Relaxed structures: KCaCO3F

Biaxial strain was applied to KCaCO3F in the (0001) plane. Positive strain is tensile. The atoms and the rest of the lattice relaxed, so that the only stress is the imposed one.

KCaCO3F (P-6m2), -2% biaxial strain in the (0001) plane, relaxed in r2SCAN (VASP):
{"group": "P-6m2", "cell": {"a": 4.984, "c": 4.512}, "sites": [["C", "1f", "2/3", "1/3", 0.5], ["Ca", "1d", "1/3", "2/3", 0.5], ["F", "1c", "1/3", "2/3", 0], ["K", "1a", 0, 0, 0], ["O", "3k", 0.3685, 0.1842, 0.5]]}

KCaCO3F (P-6m2), -2% biaxial strain in the (0001) plane, relaxed in PBE (VASP):
{"group": "P-6m2", "cell": {"a": 5.062, "c": 4.558}, "sites": [["C", "1f", "2/3", "1/3", 0.5], ["Ca", "1d", "1/3", "2/3", 0.5], ["F", "1c", "1/3", "2/3", 0], ["K", "1a", 0, 0, 0], ["O", "3k", 0.3711, 0.1855, 0.5]]}

KCaCO3F (P-6m2), -1% biaxial strain in the (0001) plane, relaxed in r2SCAN (VASP):
{"group": "P-6m2", "cell": {"a": 5.035, "c": 4.49}, "sites": [["C", "1f", "2/3", "1/3", 0.5], ["Ca", "1d", "1/3", "2/3", 0.5], ["F", "1c", "1/3", "2/3", 0], ["K", "1a", 0, 0, 0], ["O", "3k", 0.3711, 0.1856, 0.5]]}

KCaCO3F (P-6m2), -1% biaxial strain in the (0001) plane, relaxed in PBE (VASP):
{"group": "P-6m2", "cell": {"a": 5.113, "c": 4.532}, "sites": [["C", "1f", "2/3", "1/3", 0.5], ["Ca", "1d", "1/3", "2/3", 0.5], ["F", "1c", "1/3", "2/3", 0], ["K", "1a", 0, 0, 0], ["O", "3k", 0.3737, 0.1869, 0.5]]}

KCaCO3F (P-6m2), +1% biaxial strain in the (0001) plane, relaxed in r2SCAN (VASP):
{"group": "P-6m2", "cell": {"a": 5.137, "c": 4.448}, "sites": [["C", "1f", "2/3", "1/3", 0.5], ["Ca", "1d", "1/3", "2/3", 0.5], ["F", "1c", "1/3", "2/3", 0], ["K", "1a", 0, 0, 0], ["O", "3k", 0.3763, 0.1882, 0.5]]}

KCaCO3F (P-6m2), +1% biaxial strain in the (0001) plane, relaxed in PBE (VASP):
{"group": "P-6m2", "cell": {"a": 5.217, "c": 4.486}, "sites": [["C", "1f", "2/3", "1/3", 0.5], ["Ca", "1d", "1/3", "2/3", 0.5], ["F", "1c", "1/3", "2/3", 0], ["K", "1a", 0, 0, 0], ["O", "3k", 0.3789, 0.1895, 0.5]]}

KCaCO3F (P-6m2), +2% biaxial strain in the (0001) plane, relaxed in r2SCAN (VASP):
{"group": "P-6m2", "cell": {"a": 5.188, "c": 4.429}, "sites": [["C", "1f", "2/3", "1/3", 0.5], ["Ca", "1d", "1/3", "2/3", 0.5], ["F", "1c", "1/3", "2/3", 0], ["K", "1a", 0, 0, 0], ["O", "3k", 0.3789, 0.1894, 0.5]]}

KCaCO3F (P-6m2), +2% biaxial strain in the (0001) plane, relaxed in PBE (VASP):
{"group": "P-6m2", "cell": {"a": 5.268, "c": 4.466}, "sites": [["C", "1f", "2/3", "1/3", 0.5], ["Ca", "1d", "1/3", "2/3", 0.5], ["F", "1c", "1/3", "2/3", 0], ["K", "1a", 0, 0, 0], ["O", "3k", 0.3815, 0.1907, 0.5]]}

KCaCO3F (P-6m2), +2% biaxial strain in the (0001) plane, other dimensions held, relaxed in r2SCAN (VASP):
{"group": "P-6m2", "cell": {"a": 5.188, "c": 4.468}, "sites": [["C", "1f", "2/3", "1/3", 0.5], ["Ca", "1d", "1/3", "2/3", 0.5], ["F", "1c", "1/3", "2/3", 0], ["K", "1a", 0, 0, 0], ["O", "3k", 0.3788, 0.1894, 0.5]]}

KCaCO3F (P-6m2), +2% biaxial strain in the (0001) plane, other dimensions held, relaxed in PBE (VASP):
{"group": "P-6m2", "cell": {"a": 5.268, "c": 4.509}, "sites": [["C", "1f", "2/3", "1/3", 0.5], ["Ca", "1d", "1/3", "2/3", 0.5], ["F", "1c", "1/3", "2/3", 0], ["K", "1a", 0, 0, 0], ["O", "3k", 0.3814, 0.1907, 0.5]]}
